Relaxed structures: Ga4P3As

The amount of Si in Ga4P3As was varied, by putting it in place of one P atom (site 1 of 3) in cells of 32 and 16 atoms. In each cell the atoms and the lattice relaxed.

Si substituting for P (site 1 of 3) in Ga4P3As (Cm), 8.33% Si, relaxed in PBE (VASP):
32
Lattice="-1.9738 5.685 6.456 5.9167 -1.1263 6.4416 1.9663 7.9288 -6.4248" pbc="T T T"
Ga 1.966 7.927 -6.342
Ga 1.954 5.626 -3.234
As 3.947 6.797 -2.407
Si 1.968 10.186 -2.38
Ga 1.967 3.398 -0.008
Ga 1.967 10.228 0.01
Ga -0.002 6.823 0.08
Ga 3.926 6.805 0.068
P 1.991 1.136 0.809
P -0.004 4.528 0.788
P 3.94 4.514 0.797
P 5.892 7.945 0.823
P -0.01 11.326 0.845
P 1.967 7.956 0.854
Ga 1.971 1.207 3.195
Ga -0.007 4.494 3.174
Ga 3.939 4.479 3.185
Ga 1.962 8.005 3.231
Ga 5.91 8.026 3.207
Ga 3.954 11.292 3.225
P 3.952 2.259 4.025
As 1.972 5.673 4.04
As 5.895 5.686 4.047
P -0.004 9.081 4.049
P 3.93 9.064 4.049
Ga 3.938 2.279 6.425
Ga 3.946 9.092 6.447
Ga 1.978 5.667 6.52
P 1.98 3.39 7.272
P 3.941 6.832 7.282
Ga 3.945 6.886 9.668
As 3.952 4.565 10.5

Si substituting for P (site 1 of 3) in Ga4P3As (Cm), 16.7% Si, relaxed in PBE (VASP):
16
Lattice="1.9689 -1.1429 6.503 3.9488 6.7856 -0.0127 -3.9419 6.7816 -0.0088" pbc="T T T"
Ga 0.007 6.78 0.038
Ga 3.947 6.78 0.065
P 0.004 4.511 0.795
P -1.957 7.921 0.805
P 1.964 7.919 0.823
P 0.003 11.283 0.813
Ga 1.979 1.2 3.201
Ga 0.01 4.456 3.162
Ga 1.967 7.978 3.198
Ga -0.001 11.249 3.2
Si -0.004 2.234 4.098
As -1.964 5.65 4.071
As 1.965 5.657 4.065
P 0.002 9.026 4.052
Ga 0.005 9.036 6.468
Ga 3.943 9.03 6.481
